Relaxed structures: SrS2O6

In SrS2O6, a fraction x of the S atoms was replaced by Te. Every composition used one cell of 9 atoms with 2 of these sites, and the atoms and the lattice relaxed.

SrS2O6 (R3), relaxed in LDA (GPAW):
{"group": "R3", "cell": {"a": 5.855, "c": 16.28}, "sites": [["O", "9b", 0.0588, 0.5742, 0.4208], ["O", "9b", 0.0601, 0.4791, 0.2456], ["S", "3a", 0, 0, 0.6005], ["S", "3a", 0, 0, 0.7324], ["Sr", "3a", 0, 0, 0.9998]]}

SrS2O6 (R3), relaxed in vdW-DF3-opt1 (Quantum ESPRESSO):
{"group": "R3", "cell": {"a": 5.854, "c": 16.535}, "sites": [["O", "9b", 0.0613, 0.5923, 0.4203], ["O", "9b", 0.0622, 0.2688, 0.5796], ["S", "3a", 0, 0, 0.6008], ["S", "3a", 0, 0, 0.7321], ["Sr", "3a", 0, 0, 0.9994]]}

SrS2O6 (R3), relaxed in r2SCAN+D3(BJ)-ATM (our DFT code):
{"group": "R3", "cell": {"a": 5.907, "c": 16.744}, "sites": [["O", "9b", 0.0642, 0.5873, 0.4187], ["O", "9b", 0.0665, 0.4697, 0.2478], ["S", "3a", 0, 0, 0.6021], ["S", "3a", 0, 0, 0.7309], ["Sr", "3a", 0, 0, 0.9996]]}

SrTeSO6 (R3), relaxed in rVV10 (our DFT code):
{"group": "R3", "cell": {"a": 6.142, "c": 17.709}, "sites": [["O", "9b", 0.1042, 0.7689, 0.9073], ["O", "9b", 0.1723, 0.3963, 0.0915], ["S", "3a", 0, 0, 0.4069], ["Sr", "3a", 0, 0, 0.0017], ["Te", "3a", 0, 0, 0.263]]}

SrTeSO6 (R3), relaxed in r2SCAN+D3(BJ) (our DFT code):
{"group": "R3", "cell": {"a": 6.145, "c": 17.674}, "sites": [["O", "9b", 0.124, 0.785, 0.9086], ["O", "9b", 0.1813, 0.3999, 0.0901], ["S", "3a", 0, 0, 0.4056], ["Sr", "3a", 0, 0, 0.0013], ["Te", "3a", 0, 0, 0.2649]]}

SrTeSO6 (R3), relaxed in LDA (GPAW):
{"group": "R3", "cell": {"a": 6.071, "c": 17.095}, "sites": [["O", "9b", 0.1405, 0.8061, 0.9063], ["O", "9b", 0.1878, 0.3955, 0.0922], ["S", "3a", 0, 0, 0.4074], ["Sr", "3a", 0, 0, 0.0021], ["Te", "3a", 0, 0, 0.263]]}

SrTeSO6 (R3), relaxed in vdW-DF3-opt1 (Quantum ESPRESSO):
{"group": "R3", "cell": {"a": 6.08, "c": 17.62}, "sites": [["O", "9b", 0.0014, 0.5694, 0.4253], ["O", "9b", 0.0626, 0.503, 0.2426], ["S", "3a", 0, 0, 0.5936], ["Sr", "3a", 0, 0, 0.9987], ["Te", "3a", 0, 0, 0.7362]]}

SrTeSO6 (R3), relaxed in r2SCAN+D3(BJ)-ATM (our DFT code):
{"group": "R3", "cell": {"a": 6.155, "c": 17.748}, "sites": [["O", "9b", 0.0058, 0.5458, 0.4244], ["O", "9b", 0.0668, 0.5167, 0.2436], ["S", "3a", 0, 0, 0.5946], ["Sr", "3a", 0, 0, 0.9987], ["Te", "3a", 0, 0, 0.7348]]}

SrTe2O6 (R3), relaxed in rVV10 (our DFT code):
{"group": "R3", "cell": {"a": 5.997, "c": 13.547}, "sites": [["O", "9b", 0.0356, 0.4107, 0.5567], ["O", "9b", 0.1056, 0.6984, 0.3802], ["Sr", "3a", 0, 0, 0.0908], ["Te", "3a", 0, 0, 0.6088], ["Te", "3a", 0, 0, 0.8218]]}

SrTe2O6 (R3), relaxed in r2SCAN+D3(BJ) (our DFT code):
{"group": "R3", "cell": {"a": 5.942, "c": 13.123}, "sites": [["O", "9b", 0.0401, 0.2927, 0.8916], ["O", "9b", 0.1102, 0.6994, 0.3798], ["Sr", "3a", 0, 0, 0.0887], ["Te", "3a", 0, 0, 0.6071], ["Te", "3a", 0, 0, 0.8219]]}

SrTe2O6 (R3), relaxed in LDA (GPAW):
{"group": "R3", "cell": {"a": 5.852, "c": 12.927}, "sites": [["O", "9b", 0.0373, 0.2933, 0.8927], ["O", "9b", 0.1089, 0.7002, 0.38], ["Sr", "3a", 0, 0, 0.0875], ["Te", "3a", 0, 0, 0.605], ["Te", "3a", 0, 0, 0.8212]]}
